Relaxed structures: KLu2NbO6

In KLu2NbO6, a fraction x of the Nb atoms was replaced by Ta. Every composition used one cell of 20 atoms with 2 of these sites, and the atoms and the lattice relaxed.

KLu2NbO6 (C2/m), relaxed in BEEF-vdW (VASP):
{"group": "C2/m", "cell": {"a": 12.33, "b": 5.571, "c": 8.504, "beta": 105.89}, "sites": [["K", "4i", 0.1169, 0, 0.4744], ["Lu", "4i", 0.0846, 0.5, 0.197], ["Lu", "4i", 0.1252, 0, 0.9357], ["Nb", "4i", 0.1609, 0.5, 0.7047], ["O", "4g", 0, 0.2488, 0], ["O", "4i", 0.167, 0.5, 0.4896], ["O", "8j", 0.0495, 0.2629, 0.7183], ["O", "8j", 0.228, 0.2391, 0.1649]]}

KLu2NbO6 (C2/m), relaxed in PBE0+SOC (our DFT code):
{"group": "C2/m", "cell": {"a": 12.149, "b": 5.498, "c": 8.399, "beta": 105.82}, "sites": [["K", "4i", 0.1159, 0, 0.4752], ["Lu", "4i", 0.0851, 0.5, 0.197], ["Lu", "4i", 0.1256, 0, 0.934], ["Nb", "4i", 0.1606, 0.5, 0.7041], ["O", "4g", 0, 0.2489, 0], ["O", "4i", 0.1681, 0.5, 0.4893], ["O", "8j", 0.0486, 0.263, 0.7169], ["O", "8j", 0.2293, 0.2392, 0.1643]]}

KLu2NbO6 (C2/m), relaxed in HSE06 (our DFT code):
{"group": "C2/m", "cell": {"a": 12.154, "b": 5.5, "c": 8.405, "beta": 105.83}, "sites": [["K", "4i", 0.116, 0, 0.4753], ["Lu", "4i", 0.085, 0.5, 0.197], ["Lu", "4i", 0.1256, 0, 0.9341], ["Nb", "4i", 0.1607, 0.5, 0.7042], ["O", "4g", 0, 0.249, 0], ["O", "4i", 0.168, 0.5, 0.4896], ["O", "8j", 0.0487, 0.2631, 0.7171], ["O", "8j", 0.2293, 0.2392, 0.1643]]}

K2Lu4TaNbO12 (Cm), relaxed in PBEsol (our DFT code):
{"group": "Cm", "cell": {"a": 12.081, "b": 5.468, "c": 8.343, "beta": 105.8}, "sites": [["K", "2a", 0.1164, 0, 0.4754], ["K", "2a", 0.3837, 0.5, 0.5242], ["Lu", "2a", 0.0856, 0.5, 0.1971], ["Lu", "2a", 0.1252, 0, 0.9337], ["Lu", "2a", 0.3742, 0.5, 0.067], ["Lu", "2a", 0.4147, 0, 0.8035], ["Nb", "2a", 0.3397, 0, 0.2962], ["O", "2a", 0.1678, 0.5, 0.4856], ["O", "2a", 0.3321, 0, 0.5137], ["O", "4b", 0.0469, 0.2603, 0.7162], ["O", "4b", 0.2291, 0.2415, 0.1626], ["O", "4b", 0.2712, 0.2587, 0.836], ["O", "4b", 0.4529, 0.2395, 0.2844], ["O", "4b", 0.4999, 0.2516, 0.0005], ["Ta", "2a", 0.1605, 0.5, 0.704]]}

K2Lu4TaNbO12 (Cm), relaxed in BEEF-vdW (VASP):
{"group": "Cm", "cell": {"a": 12.354, "b": 5.578, "c": 8.505, "beta": 106.0}, "sites": [["K", "2a", 0.1169, 0, 0.4742], ["K", "2a", 0.3834, 0.5, 0.5254], ["Lu", "2a", 0.0848, 0.5, 0.1978], ["Lu", "2a", 0.1238, 0, 0.9358], ["Lu", "2a", 0.3753, 0.5, 0.0654], ["Lu", "2a", 0.4156, 0, 0.803], ["Nb", "2a", 0.3389, 0, 0.2949], ["O", "2a", 0.167, 0.5, 0.4886], ["O", "2a", 0.3328, 0, 0.5099], ["O", "4b", 0.0494, 0.2627, 0.7191], ["O", "4b", 0.2279, 0.2391, 0.1643], ["O", "4b", 0.2726, 0.2611, 0.8337], ["O", "4b", 0.4502, 0.237, 0.2819], ["O", "4b", 0.4998, 0.2512, 0.0008], ["Ta", "2a", 0.1616, 0.5, 0.7055]]}

K2Lu4TaNbO12 (Cm), relaxed in PBE0+SOC (our DFT code):
{"group": "Cm", "cell": {"a": 12.167, "b": 5.504, "c": 8.398, "beta": 105.9}, "sites": [["K", "2a", 0.1159, 0, 0.475], ["K", "2a", 0.3842, 0.5, 0.5248], ["Lu", "2a", 0.0853, 0.5, 0.1977], ["Lu", "2a", 0.1246, 0, 0.9342], ["Lu", "2a", 0.3747, 0.5, 0.0669], ["Lu", "2a", 0.4151, 0, 0.8031], ["Nb", "2a", 0.3393, 0, 0.2956], ["O", "2a", 0.1681, 0.5, 0.4884], ["O", "2a", 0.3317, 0, 0.5103], ["O", "4b", 0.0485, 0.2627, 0.7175], ["O", "4b", 0.2293, 0.2393, 0.1637], ["O", "4b", 0.2711, 0.2608, 0.8346], ["O", "4b", 0.4512, 0.2369, 0.2833], ["O", "4b", 0.4999, 0.2511, 0.0007], ["Ta", "2a", 0.1611, 0.5, 0.7046]]}

K2Lu4TaNbO12 (Cm), relaxed in HSE06 (our DFT code):
{"group": "Cm", "cell": {"a": 12.173, "b": 5.506, "c": 8.405, "beta": 105.9}, "sites": [["K", "2a", 0.1159, 0, 0.475], ["K", "2a", 0.3842, 0.5, 0.5246], ["Lu", "2a", 0.0852, 0.5, 0.1977], ["Lu", "2a", 0.1246, 0, 0.9343], ["Lu", "2a", 0.3748, 0.5, 0.0668], ["Lu", "2a", 0.4152, 0, 0.8031], ["Nb", "2a", 0.3392, 0, 0.2954], ["O", "2a", 0.1681, 0.5, 0.4886], ["O", "2a", 0.3317, 0, 0.51], ["O", "4b", 0.0485, 0.2627, 0.7177], ["O", "4b", 0.2293, 0.2392, 0.1637], ["O", "4b", 0.2712, 0.2608, 0.8347], ["O", "4b", 0.4511, 0.2368, 0.2831], ["O", "4b", 0.4999, 0.2511, 0.0007], ["Ta", "2a", 0.1611, 0.5, 0.7047]]}

KLu2TaO6 (C2/m), relaxed in PBEsol (our DFT code):
{"group": "C2/m", "cell": {"a": 12.096, "b": 5.473, "c": 8.341, "beta": 105.86}, "sites": [["K", "4i", 0.1162, 0, 0.4754], ["Lu", "4i", 0.0854, 0.5, 0.1971], ["Lu", "4i", 0.1249, 0, 0.9331], ["O", "4g", 0, 0.2484, 0], ["O", "4i", 0.168, 0.5, 0.4859], ["O", "8j", 0.047, 0.2604, 0.716], ["O", "8j", 0.2288, 0.2413, 0.1635], ["Ta", "4i", 0.1607, 0.5, 0.7043]]}

KLu2TaO6 (C2/m), relaxed in PBE0+SOC (our DFT code):
{"group": "C2/m", "cell": {"a": 12.186, "b": 5.51, "c": 8.396, "beta": 105.98}, "sites": [["K", "4i", 0.1157, 0, 0.4749], ["Lu", "4i", 0.085, 0.5, 0.1977], ["Lu", "4i", 0.1242, 0, 0.9334], ["O", "4g", 0, 0.2488, 0], ["O", "4i", 0.1683, 0.5, 0.4887], ["O", "8j", 0.0487, 0.2628, 0.7173], ["O", "8j", 0.2288, 0.2392, 0.1648], ["Ta", "4i", 0.1613, 0.5, 0.7049]]}

KLu2TaO6 (C2/m), relaxed in HSE06 (our DFT code):
{"group": "C2/m", "cell": {"a": 12.192, "b": 5.512, "c": 8.404, "beta": 105.98}, "sites": [["K", "4i", 0.1157, 0, 0.475], ["Lu", "4i", 0.0849, 0.5, 0.1976], ["Lu", "4i", 0.1242, 0, 0.9335], ["O", "4g", 0, 0.2488, 0], ["O", "4i", 0.1682, 0.5, 0.4889], ["O", "8j", 0.0488, 0.2629, 0.7175], ["O", "8j", 0.2288, 0.2391, 0.1648], ["Ta", "4i", 0.1613, 0.5, 0.705]]}
